Crystal record: Ta2NbIr (P42/mmc)

The starting structure is a calculated one from the Open Quantum Materials Database.

Our DFT code relaxed the cell in r2SCAN, with our DFT code's soft PAW datasets, plane waves to 500 eV, Gaussian smearing of 0.1 eV. A copy was also relaxed with PBEsol (our DFT code).

Computing times, on virtual CPUs of a shared AMD EPYC server
Method | k-points | One run
r2SCAN (our DFT code) | 8×8×8 | 53 s on 1 CPU
PBEsol (our DFT code) | 8×8×8 | 47 s on 1 CPU
MS-PBEl (VASP) | 8×8×8 | not given
r2SCAN+SOC (our DFT code) | 8×8×8 | 66 s on 2 CPUs
HSE06 (our DFT code) | 7×7×7 | 44 s on 8 CPUs
PBEsol+DMFT (w2dynamics) | 8×8×8 | not given
One run is the wall time to compute the 8-atom cell from scratch, at fixed geometry with those k-points, plus any analysis of its bands, orbitals and charges, which differs between methods. DMFT's k-points and times are for primitive cells, which can have fewer atoms, and one run covers its bands and all the iterations of its loop.

The resistivity is only the part that phonons cause in a perfect, ordered crystal, by the Boltzmann equation with harmonic phonons and no thermal expansion. In tests, half of 74 compounds measured 1.1 to 2 times r2SCAN's value, or 1.2 to 2.1 times PBEsol's, in part from their defects. A quarter measured more, carbides often several times as much, and a few about a third less than was computed. Spin-orbit coupling is left out, and can matter with Ir or Ta: in tests with Ta, W, Re, Ir and Pt, leaving it out put the resistivity 4 to 36% low. The mean over directions is the inverse of the mean conductivity, and is near a polycrystal's value.

The crystal is tetragonal (P42/mmc). Its primitive cell in POSCAR format:
Ta2NbIr
1.0
5.1598 0 0
0 5.1598 0
0 0 5.1101
Nb Ta Ir
2 4 2
Direct
0.5 0.5 0.25
0.5 0.5 0.75
0.2494 0 0
0.7506 0 0
0 0.2494 0.5
0 0.7506 0.5
0 0.5 0
0.5 0 0.5

Method | Formation energy (eV/atom) | Volume per atom (Å³) | Resistivity from phonons at 300 K (mean over directions), in μΩ cm | Bulk modulus (GPa)
r2SCAN | −0.522 | 17.01 | 19.8 | n/a
PBEsol | −0.463 | 16.71 | 28.4 | 255

It has no band gap in r2SCAN, and the states at the Fermi level are mainly Ta d and Nb d. It has none in HSE06 either. Dynamical mean-field theory (PBEsol+DMFT in w2dynamics; U = 3 eV and J = 0.48 eV on Nb d) describes the paramagnet at 600 K. Such results depend on U and J. The paramagnet is a Fermi liquid. It has a mass enhancement of 1.0 and no large unscreened d moment.

At 0 K, r2SCAN finds no imaginary vibration in a supercell of 64 atoms, though the machine-learned potential SevenNet-l3i5 finds it unstable, with imaginary vibration in a supercell of 64 atoms (down to 56i cm⁻¹).